Relaxed structures: Cd3Se2S

Films of Cd3Se2S with (010) faces were cut to different thicknesses. Each has the bulk's composition, and bare surfaces. Indices refer to the conventional cell of the ordered crystal (Cmc21). On the hexagonal axes of the simpler crystal in which S and Se aren't told apart, (010) is of the type {10-10}. The in-plane lattice was held at the bulk's, and all atoms relaxed.

The (010) surface of Cd3Se2S (Cmc21), 3.7 Å film, relaxed in r2SCAN (VASP):
12
Lattice="6.9786 0 0 0 12.8555 0 0 0 14.3696" pbc="T T F"
Se 4.512 2.116 6.18
Se 4.512 6.454 6.18
S 4.511 10.713 6.483
Cd 3.293 4.285 6.926
Cd 3.341 8.599 7.059
Cd 3.341 12.827 7.059
Cd 6.831 2.172 7.311
Cd 6.831 6.399 7.311
Cd 6.782 10.713 7.443
S 1.022 4.285 7.887
Se 1.023 0.026 8.19
Se 1.023 8.544 8.19

The (010) surface of Cd3Se2S (Cmc21), 3.7 Å film, relaxed in PBEsol (VASP):
12
Lattice="6.9252 0 0 0 12.7436 0 0 0 14.3696" pbc="T T F"
Se 4.481 2.099 6.167
Se 4.481 6.397 6.167
S 4.481 10.62 6.46
Cd 3.262 4.248 6.927
Cd 3.313 8.526 7.053
Cd 3.313 12.713 7.053
Cd 6.775 2.155 7.317
Cd 6.775 6.341 7.317
Cd 6.725 10.62 7.442
S 1.018 4.248 7.91
Se 1.019 0.025 8.202
Se 1.019 8.471 8.202

The (010) surface of Cd3Se2S (Cmc21), 7.4 Å film, relaxed in r2SCAN (VASP):
24
Lattice="6.9786 0 0 0 12.8555 0 0 0 18.0473" pbc="T T F"
Se 4.357 2.166 6.247
Se 4.357 6.404 6.247
S 4.383 10.713 6.36
Cd 6.698 2.214 7.242
Cd 6.698 6.356 7.242
Cd 6.663 10.713 7.202
Cd 3.688 8.597 7.527
Cd 3.688 12.829 7.527
Cd 3.557 4.285 7.585
Se 0.99 0.015 7.896
Se 0.99 8.556 7.896
S 0.952 4.285 7.97
S 4.441 4.285 10.078
Se 4.479 0.015 10.151
Se 4.479 8.556 10.151
Cd 0.068 4.285 10.462
Cd 0.199 8.597 10.521
Cd 0.199 12.829 10.521
Cd 3.209 2.214 10.805
Cd 3.209 6.356 10.805
Cd 3.174 10.713 10.845
S 0.894 10.713 11.687
Se 0.868 2.166 11.8
Se 0.868 6.404 11.8

The (010) surface of Cd3Se2S (Cmc21), 7.4 Å film, relaxed in PBEsol (VASP):
24
Lattice="6.9252 0 0 0 12.7436 0 0 0 18.0473" pbc="T T F"
Se 4.317 2.15 6.26
Se 4.317 6.346 6.26
S 4.344 10.62 6.358
Cd 6.601 10.62 7.223
Cd 6.64 2.191 7.263
Cd 6.64 6.304 7.263
Cd 3.67 8.526 7.543
Cd 3.67 12.713 7.543
Cd 3.538 4.248 7.616
Se 0.989 0.011 7.91
Se 0.989 8.485 7.91
S 0.948 4.248 7.972
Se 4.452 0.011 10.138
S 4.41 4.248 10.075
Se 4.452 8.485 10.138
Cd 0.076 4.248 10.431
Cd 0.207 8.526 10.505
Cd 0.207 12.713 10.505
Cd 3.177 2.191 10.784
Cd 3.177 6.304 10.784
Cd 3.138 10.62 10.824
S 0.882 10.62 11.69
Se 0.854 2.15 11.788
Se 0.854 6.346 11.788

The (010) surface of Cd3Se2S (Cmc21), 11.0 Å film, relaxed in r2SCAN (VASP):
36
Lattice="6.9786 0 0 0 12.8555 0 0 0 21.725" pbc="T T F"
Se 4.288 2.176 6.273
Se 4.288 6.394 6.273
S 4.309 10.713 6.333
Cd 6.6 10.713 7.122
Cd 6.652 2.208 7.192
Cd 6.652 6.362 7.192
Cd 3.652 8.604 7.542
Cd 3.652 12.822 7.542
Cd 3.534 4.285 7.671
Se 0.948 0 7.822
Se 0.948 8.57 7.822
S 0.916 4.285 7.888
S 4.439 4.285 10.124
Se 4.446 8.581 10.142
Se 4.446 12.844 10.142
Cd 0.028 4.285 10.323
Cd 0.132 8.63 10.388
Cd 0.132 12.795 10.388
Cd 3.621 2.203 11.337
Cd 3.621 6.368 11.337
Cd 3.517 10.713 11.403
Se 0.956 2.154 11.584
Se 0.956 6.417 11.584
S 0.95 10.713 11.601
S 4.406 10.713 13.837
Se 4.437 2.142 13.903
Se 4.437 6.428 13.903
Cd 0.045 10.713 14.054
Cd 0.163 2.176 14.183
Cd 0.163 6.394 14.183
Cd 3.163 8.636 14.533
Cd 3.163 12.79 14.533
Cd 3.111 4.285 14.603
S 0.82 4.285 15.392
Se 0.799 8.604 15.452
Se 0.799 12.822 15.452

The (010) surface of Cd3Se2S (Cmc21), 11.0 Å film, relaxed in PBEsol (VASP):
36
Lattice="6.9252 0 0 0 12.7436 0 0 0 21.725" pbc="T T F"
Se 4.252 2.161 6.299
Se 4.252 6.335 6.299
S 4.275 10.62 6.352
Cd 6.598 2.188 7.232
Cd 6.598 6.307 7.232
Cd 6.543 10.62 7.167
Cd 3.637 8.531 7.572
Cd 3.637 12.708 7.572
Cd 3.514 4.248 7.71
Se 0.951 0 7.849
Se 0.951 8.495 7.849
S 0.916 4.248 7.913
S 4.399 4.248 10.134
Se 4.406 8.508 10.146
Se 4.406 12.731 10.146
Cd 0.019 4.248 10.318
Cd 0.125 8.555 10.386
Cd 0.125 12.685 10.386
Cd 3.588 2.183 11.339
Cd 3.588 6.313 11.339
Cd 3.482 10.62 11.407
Se 0.944 2.136 11.579
Se 0.944 6.359 11.579
S 0.937 10.62 11.591
S 4.378 10.62 13.812
Se 4.414 2.123 13.876
Se 4.414 6.372 13.876
Cd 0.052 10.62 14.015
Cd 0.174 2.159 14.153
Cd 0.174 6.336 14.153
Cd 3.135 8.56 14.493
Cd 3.135 12.679 14.493
Cd 3.081 4.248 14.558
S 0.813 4.248 15.373
Se 0.789 8.532 15.426
Se 0.789 12.707 15.426
